Relaxed structures: Y2WO6

In Y2WO6, one W atom in 4 was replaced by Nb or Mo. All runs used one cell of 36 atoms, in which the atoms and the lattice relaxed.

Nb substituting for W in Y2WO6 (P42/mnm), 1 in 4, spin-polarized, relaxed in r2SCAN (VASP):
{"group": "Immm", "cell": {"a": 7.033, "b": 7.037, "c": 19.915}, "sites": [["Nb", "2a", 0, 0, 0], ["O", "4g", 0, 0.284, 0], ["O", "4h", 0, 0.2747, 0.5], ["O", "8l", 0, 0.3156, 0.322], ["O", "8l", 0, 0.3157, 0.1781], ["O", "8m", 0.1836, 0, 0.4277], ["O", "8m", 0.1867, 0, 0.075], ["O", "8m", 0.225, 0, 0.2507], ["W", "2c", 0, 0, 0.5], ["W", "4j", 0, 0.5, 0.2498], ["Y", "4i", 0, 0, 0.166], ["Y", "4i", 0, 0, 0.3336], ["Y", "4j", 0, 0.5, 0.0838], ["Y", "4j", 0, 0.5, 0.4158]]}

Nb substituting for W in Y2WO6 (P42/mnm), 1 in 4, spin-polarized, relaxed in PBEsol (VASP) (doubtful):
{"group": "Immm", "cell": {"a": 7.008, "b": 7.009, "c": 19.804}, "sites": [["Nb", "2a", 0, 0, 0], ["O", "4e", 0.2151, 0.5, 0.5], ["O", "4f", 0.2243, 0.5, 0], ["O", "8l", 0, 0.1839, 0.4274], ["O", "8l", 0, 0.1874, 0.0753], ["O", "8l", 0, 0.224, 0.2506], ["O", "8m", 0.185, 0.5, 0.3221], ["O", "8m", 0.1851, 0.5, 0.1778], ["W", "2c", 0, 0, 0.5], ["W", "4j", 0, 0.5, 0.2504], ["Y", "4i", 0, 0, 0.1652], ["Y", "4i", 0, 0, 0.3337], ["Y", "4j", 0, 0.5, 0.0843], ["Y", "4j", 0, 0.5, 0.4168]]}

Mo substituting for W in Y2WO6 (P42/mnm), 1 in 4, relaxed in r2SCAN (VASP):
{"group": "Immm", "cell": {"a": 7.013, "b": 7.015, "c": 19.836}, "sites": [["Mo", "2a", 0, 0, 0], ["O", "4g", 0, 0.2745, 0], ["O", "4h", 0, 0.2755, 0.5], ["O", "8l", 0, 0.3157, 0.3225], ["O", "8l", 0, 0.3158, 0.1775], ["O", "8m", 0.184, 0, 0.0723], ["O", "8m", 0.1843, 0, 0.4275], ["O", "8m", 0.2244, 0, 0.2499], ["W", "2c", 0, 0, 0.5], ["W", "4j", 0, 0.5, 0.25], ["Y", "4i", 0, 0, 0.1658], ["Y", "4i", 0, 0, 0.3335], ["Y", "4j", 0, 0.5, 0.0838], ["Y", "4j", 0, 0.5, 0.4164]]}

Mo substituting for W in Y2WO6 (P42/mnm), 1 in 4, relaxed in PBEsol (VASP):
{"group": "Immm", "cell": {"a": 6.987, "b": 6.991, "c": 19.725}, "sites": [["Mo", "2a", 0, 0, 0], ["O", "4g", 0, 0.2754, 0], ["O", "4h", 0, 0.2765, 0.5], ["O", "8l", 0, 0.3152, 0.3228], ["O", "8l", 0, 0.3152, 0.1772], ["O", "8m", 0.1845, 0, 0.0724], ["O", "8m", 0.1849, 0, 0.4272], ["O", "8m", 0.2233, 0, 0.2498], ["W", "2c", 0, 0, 0.5], ["W", "4j", 0, 0.5, 0.25], ["Y", "4i", 0, 0, 0.1655], ["Y", "4i", 0, 0, 0.3337], ["Y", "4j", 0, 0.5, 0.0839], ["Y", "4j", 0, 0.5, 0.4162]]}
